Relaxed structures: Pb2ZrTiO6

In Pb2ZrTiO6, every Ti atom was replaced by Nb, Ru, Sn or Hf. Each began in the structure of Pb2ZrTiO6, and the atoms and the lattice relaxed within its symmetry.

Pb2ZrTiO6 (P4/mmm), unstable to distortion according to a learned potential, relaxed in LDA (VASP):
{"group": "P4/mmm", "cell": {"a": 4.024, "c": 7.964}, "sites": [["O", "2e", 0, 0.5, 0.5], ["O", "2f", 0, 0.5, 0], ["O", "2h", 0.5, 0.5, 0.2373], ["Pb", "2g", 0, 0, 0.2361], ["Ti", "1c", 0.5, 0.5, 0], ["Zr", "1d", 0.5, 0.5, 0.5]]}

Pb2ZrNbO6 (P4/mmm), unstable to distortion according to a learned potential, relaxed in LDA (VASP):
{"group": "P4/mmm", "cell": {"a": 4.063, "c": 8.132}, "sites": [["Nb", "1c", 0.5, 0.5, 0], ["O", "2e", 0, 0.5, 0.5], ["O", "2f", 0, 0.5, 0], ["O", "2h", 0.5, 0.5, 0.2437], ["Pb", "2g", 0, 0, 0.2516], ["Zr", "1d", 0.5, 0.5, 0.5]]}

Pb2ZrRuO6 (P4/mmm), unstable to distortion according to a learned potential, relaxed in LDA (VASP):
{"group": "P4/mmm", "cell": {"a": 3.998, "c": 8.036}, "sites": [["O", "2e", 0, 0.5, 0.5], ["O", "2f", 0, 0.5, 0], ["O", "2h", 0.5, 0.5, 0.2423], ["Pb", "2g", 0, 0, 0.2422], ["Ru", "1c", 0.5, 0.5, 0], ["Zr", "1d", 0.5, 0.5, 0.5]]}

Pb2ZrSnO6 (P4/mmm), unstable to distortion according to a learned potential, relaxed in LDA (VASP):
{"group": "P4/mmm", "cell": {"a": 4.093, "c": 8.102}, "sites": [["O", "2e", 0, 0.5, 0.5], ["O", "2f", 0, 0.5, 0], ["O", "2h", 0.5, 0.5, 0.2467], ["Pb", "2g", 0, 0, 0.2462], ["Sn", "1c", 0.5, 0.5, 0], ["Zr", "1d", 0.5, 0.5, 0.5]]}

Pb2ZrHfO6 (P4/mmm), unstable to distortion according to a learned potential, relaxed in LDA (VASP):
{"group": "P4/mmm", "cell": {"a": 4.095, "c": 8.193}, "sites": [["Hf", "1c", 0.5, 0.5, 0], ["O", "2e", 0, 0.5, 0.5], ["O", "2f", 0, 0.5, 0], ["O", "2h", 0.5, 0.5, 0.2482], ["Pb", "2g", 0, 0, 0.2486], ["Zr", "1d", 0.5, 0.5, 0.5]]}

Pb2ZrHfO6 (P4/mmm), held on the lattice of Pb2ZrTiO6, relaxed in LDA (VASP):
{"group": "P4/mmm", "cell": {"a": 4.024, "c": 7.964}, "sites": [["Hf", "1c", 0.5, 0.5, 0], ["O", "2e", 0, 0.5, 0.5], ["O", "2f", 0, 0.5, 0], ["O", "2h", 0.5, 0.5, 0.2486], ["Pb", "2g", 0, 0, 0.2491], ["Zr", "1d", 0.5, 0.5, 0.5]]}
